Relaxed structures: Hf2SSeTe2

In Hf2SSeTe2, one Hf atom in 12 (site 2 of 4) was replaced by Zr, Nb or La. All runs used one cell of 36 atoms, in which the atoms and the lattice relaxed.

Hf2SSeTe2 (P3m1), relaxed in PBE+D3(BJ) (VASP):
{"group": "P3m1", "cell": {"a": 3.76, "c": 25.203}, "sites": [["Hf", "1c", "2/3", "1/3", 0.2538], ["Hf", "1c", "2/3", "1/3", 0.4976], ["Hf", "1c", "2/3", "1/3", 0.7679], ["Hf", "1c", "2/3", "1/3", 0.9965], ["S", "1b", "1/3", "2/3", 0.3058], ["S", "1b", "1/3", "2/3", 0.8194], ["Se", "1a", 0, 0, 0.9345], ["Se", "1b", "1/3", "2/3", 0.0588], ["Te", "1a", 0, 0, 0.1785], ["Te", "1a", 0, 0, 0.424], ["Te", "1a", 0, 0, 0.6924], ["Te", "1b", "1/3", "2/3", 0.5709]]}

Zr substituting for Hf (site 2 of 4) in Hf2SSeTe2 (P3m1), 1 in 12, relaxed in PBE+D3(BJ) (VASP):
{"group": "P31m", "cell": {"a": 6.512, "c": 25.215}, "sites": [["Hf", "1a", 0, 0, 0.0036], ["Hf", "1a", 0, 0, 0.2321], ["Hf", "1a", 0, 0, 0.7462], ["Hf", "2b", "1/3", "2/3", 0.0036], ["Hf", "2b", "1/3", "2/3", 0.2323], ["Hf", "2b", "1/3", "2/3", 0.5023], ["Hf", "2b", "1/3", "2/3", 0.7462], ["S", "3c", 0, 0.3333, 0.6943], ["S", "3c", 0, 0.3335, 0.1806], ["Se", "3c", 0, 0.3333, 0.9413], ["Se", "3c", 0, 0.6667, 0.0656], ["Te", "3c", 0, 0.3356, 0.4285], ["Te", "3c", 0, 0.6646, 0.5762], ["Te", "3c", 0, 0.6667, 0.8216], ["Te", "3c", 0, 0.667, 0.3077], ["Zr", "1a", 0, 0, 0.5022]]}

Nb substituting for Hf (site 2 of 4) in Hf2SSeTe2 (P3m1), 1 in 12, relaxed in PBE+D3(BJ) (VASP):
{"group": "P31m", "cell": {"a": 6.476, "c": 25.193}, "sites": [["Hf", "1a", 0, 0, 0.0036], ["Hf", "1a", 0, 0, 0.233], ["Hf", "1a", 0, 0, 0.7456], ["Hf", "2b", "1/3", "2/3", 0.0036], ["Hf", "2b", "1/3", "2/3", 0.233], ["Hf", "2b", "1/3", "2/3", 0.5024], ["Hf", "2b", "1/3", "2/3", 0.7456], ["Nb", "1a", 0, 0, 0.5014], ["S", "3c", 0, 0.3333, 0.6931], ["S", "3c", 0, 0.3334, 0.1809], ["Se", "3c", 0, 0.3333, 0.941], ["Se", "3c", 0, 0.6667, 0.0661], ["Te", "3c", 0, 0.3306, 0.4292], ["Te", "3c", 0, 0.6666, 0.8213], ["Te", "3c", 0, 0.6668, 0.3088], ["Te", "3c", 0, 0.671, 0.5753]]}

La substituting for Hf (site 2 of 4) in Hf2SSeTe2 (P3m1), 1 in 12, relaxed in PBE+D3(BJ) (VASP):
{"group": "P31m", "cell": {"a": 6.586, "c": 25.438}, "sites": [["Hf", "1a", 0, 0, 0.0044], ["Hf", "1a", 0, 0, 0.23], ["Hf", "1a", 0, 0, 0.7511], ["Hf", "2b", "1/3", "2/3", 0.0044], ["Hf", "2b", "1/3", "2/3", 0.2294], ["Hf", "2b", "1/3", "2/3", 0.4886], ["Hf", "2b", "1/3", "2/3", 0.7508], ["La", "1a", 0, 0, 0.5266], ["S", "3c", 0, 0.3319, 0.7], ["S", "3c", 0, 0.3326, 0.1795], ["Se", "3c", 0, 0.3333, 0.9434], ["Se", "3c", 0, 0.6667, 0.0652], ["Te", "3c", 0, 0.3145, 0.4251], ["Te", "3c", 0, 0.5527, 0.5728], ["Te", "3c", 0, 0.6652, 0.3037], ["Te", "3c", 0, 0.6661, 0.8247]]}
